Relaxed structures: CaWO4

One point defect at a time was put into CaWO4: Ca vacancy; H interstitial. The perfect cell has 24 atoms. Its lattice was held, and the atoms relaxed.

A neutral Ca vacancy in CaWO4 (I41/a), 24-atom cell, spin-polarized, relaxed in PBE (GPAW):
23
Lattice="-2.6522 2.6522 -5.7603 2.6522 -2.6522 -5.7603 -5.3045 -5.3045 0" pbc="T T T"
W -0.058 -0.06 -11.514
O -4.178 -4.43 -10.571
O -1.347 -0.851 -10.504
W 0 -2.652 -8.632
Ca -2.652 0 -8.624
O -0.807 -1.326 -7.687
O -4.539 -3.846 -7.577
O -3.589 -6.84 -6.759
O -1.715 -3.769 -6.759
O -3.438 -1.318 -6.724
O -1.867 1.318 -6.724
Ca -0.082 -5.359 -5.762
Ca -5.222 -5.25 -5.762
W -2.594 -2.592 -5.754
O -3.779 -3.526 -4.81
O -1.305 -1.801 -4.744
O -3.86 -0.739 -3.958
O -1.445 0.739 -3.958
O -3.962 -6.137 -3.838
O -1.343 -4.472 -3.838
W -2.652 -5.304 -2.886
O -1.845 -1.326 -1.926
O -3.418 -4.111 -1.817

A neutral H interstitial in CaWO4 (I41/a), 24-atom cell, spin-polarized, relaxed in PBE (GPAW):
25
Lattice="-2.6522 2.6522 -5.7603 2.6522 -2.6522 -5.7603 -5.3045 -5.3045 0" pbc="T T T"
O -4.119 -4.319 -10.593
O -1.376 -0.691 -10.643
Ca -2.763 -5.212 -8.719
O -0.801 -1.471 -7.863
O -4.549 -3.859 -7.738
H -1.378 -2.146 -7.423
O -3.464 -6.621 -6.806
O -3.516 -1.283 -6.76
O -1.855 1.455 -6.807
O -1.927 -3.579 -6.55
Ca -5.309 -5.236 -5.859
W -2.676 -7.892 -5.805
Ca -0.098 -5.166 -5.775
W -2.885 -2.426 -5.549
O -4.159 -3.456 -4.825
O -1.492 -1.539 -4.623
O -3.914 -0.971 -4.077
O -1.418 1.087 -4.061
O -4.013 -6.004 -3.89
O -1.475 -4.336 -3.875
W -2.4 -0.187 -3.209
W -2.726 -5.215 -2.913
Ca 0.031 -2.598 -2.925
O -3.508 -3.936 -1.925
O -1.862 -1.316 -1.916
